Relaxed structures: Ti6CSb2

Films of Ti6CSb2 with (101) faces were cut to different thicknesses. Each has the bulk's composition, and bare surfaces. Indices refer to the conventional cell of the ordered crystal (I4/mmm). On the cubic axes of the simpler crystal in which C and Sb aren't told apart, (101) is of the type {111}. The in-plane lattice was held at the bulk's, and all atoms relaxed.

The (101) surface of Ti6CSb2 (Fm-3m), 4.8 Å film, relaxed in PBEsol:
9
Lattice="5.8399 -0.0035 0 -2.8899 5.0747 0 0 0 15.4509" pbc="T T F"
Sb 5.796 0.022 6.271
Ti -1.453 2.578 6.632
Ti 1.41 2.573 6.601
Ti -0.009 5.059 6.632
C 2.886 1.715 7.725
Ti 1.385 0.855 8.819
Ti 4.362 0.856 8.849
Ti 2.891 3.445 8.819
Sb -0.025 3.408 9.18

The (101) surface of Ti6CSb2 (Fm-3m), 4.8 Å film, relaxed in r2SCAN:
9
Lattice="5.8986 -0.0162 0 -2.93 5.1195 0 0 0 15.4509" pbc="T T F"
Sb 5.853 0.01 6.242
Ti -1.478 2.604 6.627
Ti 1.409 2.595 6.623
Ti -0.026 5.101 6.627
C 2.911 1.722 7.725
Ti 4.413 0.848 8.828
Ti 1.402 0.855 8.824
Ti 2.919 3.462 8.824
Sb -0.031 3.433 9.209

The (101) surface of Ti6CSb2 (Fm-3m), 9.6 Å film, relaxed in PBEsol:
18
Lattice="5.8399 -0.0035 0 -2.8899 5.0747 0 0 0 20.2262" pbc="T T F"
Sb 5.8 0.02 6.333
Ti 2.886 0.044 6.596
Ti 1.454 2.548 6.579
Ti 4.339 2.54 6.596
C 2.883 1.717 7.76
Ti 1.357 0.847 8.944
Sb -0.036 3.414 8.922
Ti 2.884 3.473 8.944
Ti 4.388 0.841 8.961
Ti -0.067 1.675 11.282
Sb 2.854 1.734 11.304
Ti -1.57 4.307 11.266
Ti 1.461 4.301 11.282
C -0.065 3.431 12.466
Ti 2.821 0.029 13.63
Ti 1.363 2.6 13.647
Ti 4.319 2.604 13.63
Sb 5.748 0.05 13.894

The (101) surface of Ti6CSb2 (Fm-3m), 9.6 Å film, relaxed in r2SCAN:
18
Lattice="5.8986 -0.0162 0 -2.93 5.1195 0 0 0 20.2262" pbc="T T F"
Sb 5.837 0.02 6.293
Ti 2.889 0.056 6.561
Ti 1.446 2.574 6.558
Ti 4.348 2.565 6.561
C 2.892 1.733 7.736
Ti 4.419 0.845 8.942
Ti 1.358 0.854 8.939
Sb -0.052 3.445 8.909
Ti 2.897 3.501 8.939
Ti -0.062 1.68 11.287
Sb 2.887 1.736 11.317
Ti -1.584 4.336 11.284
Ti 1.478 4.327 11.287
C -0.057 3.448 12.49
Ti 2.876 0.006 13.666
Ti 1.389 2.607 13.668
Ti 4.385 2.6 13.666
Sb 5.827 0.026 13.933

The (101) surface of Ti6CSb2 (Fm-3m), 14.3 Å film, relaxed in PBEsol:
27
Lattice="5.8399 -0.0035 0 -2.8899 5.0747 0 0 0 25.0015" pbc="T T F"
Sb 5.789 0.026 6.33
Ti 2.874 0.047 6.604
Ti 4.329 2.55 6.604
Ti 1.439 2.557 6.591
C 2.873 1.722 7.76
Ti 1.351 0.853 8.942
Sb -0.044 3.419 8.915
Ti 2.876 3.475 8.942
Ti 4.378 0.847 8.954
Ti -0.069 1.71 11.271
Sb 2.851 1.735 11.308
Ti -1.548 4.294 11.262
Ti 1.43 4.286 11.271
C -0.068 3.433 12.501
Ti 2.822 0.082 13.731
Sb 5.743 0.053 13.693
Ti 1.412 2.572 13.74
Ti 4.274 2.577 13.731
Ti 4.216 0.941 16.048
Ti 1.402 0.939 16.06
Sb -0.092 3.447 16.086
Ti 2.827 3.388 16.06
C 5.72 0.066 17.242
Ti -0.12 1.744 18.398
Ti -1.575 4.31 18.411
Ti 1.374 4.313 18.398
Sb 2.805 1.762 18.671

The (101) surface of Ti6CSb2 (Fm-3m), 14.3 Å film, relaxed in r2SCAN (doubtful):
27
Lattice="5.8986 -0.0162 0 -2.93 5.1195 0 0 0 25.0015" pbc="T T F"
Sb 5.819 0.03 6.265
Ti 2.872 0.062 6.554
Ti 1.425 2.586 6.552
Ti 4.335 2.577 6.554
C 2.875 1.743 7.717
Ti 1.34 0.864 8.909
Ti 4.402 0.854 8.911
Sb -0.07 3.456 8.883
Ti 2.88 3.512 8.909
Ti -0.08 1.728 11.252
Sb 2.869 1.746 11.299
Ti -1.57 4.329 11.251
Ti 1.427 4.319 11.252
C -0.076 3.459 12.501
Sb 5.807 0.037 13.702
Ti 2.858 0.071 13.749
Ti 4.319 2.584 13.749
Ti 1.418 2.59 13.751
Ti 1.438 0.935 16.093
Ti 4.274 0.929 16.091
Ti 2.866 3.391 16.093
Sb -0.082 3.463 16.119
C 5.801 0.04 17.285
Ti -0.094 1.738 18.448
Ti -1.577 4.333 18.45
Ti 1.412 4.326 18.448
Sb 2.857 1.753 18.737

The (101) surface of Ti6CSb2 (Fm-3m), 19.1 Å film, relaxed in PBEsol:
36
Lattice="5.8399 -0.0035 0 -2.8899 5.0747 0 0 0 29.7768" pbc="T T F"
Sb 5.826 0.004 6.33
Ti 2.913 0.025 6.607
Ti 1.475 2.536 6.593
Ti 4.368 2.527 6.607
C 2.909 1.702 7.762
Ti 1.382 0.836 8.94
Sb -0.014 3.402 8.919
Ti 2.907 3.457 8.94
Ti 4.411 0.828 8.957
Ti -0.048 1.7 11.278
Sb 2.87 1.724 11.305
Ti -1.532 4.285 11.265
Ti 1.448 4.272 11.278
C -0.056 3.426 12.504
Ti 2.83 0.075 13.726
Sb 5.747 0.051 13.682
Ti 1.423 2.566 13.735
Ti 4.284 2.575 13.726
Ti 4.217 0.941 16.042
Ti 1.356 0.932 16.051
Ti 2.81 3.432 16.051
Sb -0.107 3.456 16.095
C 5.696 0.08 17.272
Ti -0.152 1.81 18.499
Sb 2.77 1.782 18.471
Ti -1.558 4.3 18.512
Ti 1.302 4.309 18.499
Ti 2.733 0.05 20.837
Ti 1.229 2.679 20.82
Ti 4.258 2.671 20.837
Sb 5.654 0.105 20.858
C 2.731 1.805 22.015
Ti 1.272 0.98 23.17
Ti 4.165 0.971 23.184
Ti 2.727 3.481 23.17
Sb -0.186 3.502 23.447

The (101) surface of Ti6CSb2 (Fm-3m), 19.1 Å film, relaxed in r2SCAN:
36
Lattice="5.8986 -0.0162 0 -2.93 5.1195 0 0 0 29.7768" pbc="T T F"
Sb 5.819 0.03 6.241
Ti 2.872 0.06 6.537
Ti 1.423 2.588 6.535
Ti 4.337 2.577 6.537
C 2.874 1.743 7.695
Ti 1.337 0.865 8.885
Ti 4.402 0.855 8.887
Sb -0.073 3.457 8.868
Ti 2.878 3.514 8.885
Ti -0.087 1.734 11.239
Ti -1.578 4.333 11.236
Ti 1.419 4.322 11.239
Sb 2.862 1.75 11.274
C -0.086 3.465 12.487
Sb 5.793 0.045 13.664
Ti 2.845 0.08 13.723
Ti 1.408 2.596 13.726
Ti 4.305 2.591 13.723
Ti 1.384 0.93 16.054
Ti 4.281 0.925 16.051
Ti 2.844 3.441 16.054
Sb -0.104 3.476 16.113
C 5.775 0.056 17.29
Ti -0.123 1.803 18.537
Sb 2.827 1.771 18.503
Ti -1.562 4.324 18.541
Ti 1.34 4.319 18.537
Ti 2.811 0.007 20.892
Sb 5.761 0.064 20.909
Ti 1.287 2.666 20.889
Ti 4.352 2.656 20.892
C 2.815 1.778 22.082
Ti 1.352 0.944 23.239
Ti 4.266 0.933 23.241
Ti 2.817 3.461 23.239
Sb -0.13 3.491 23.536
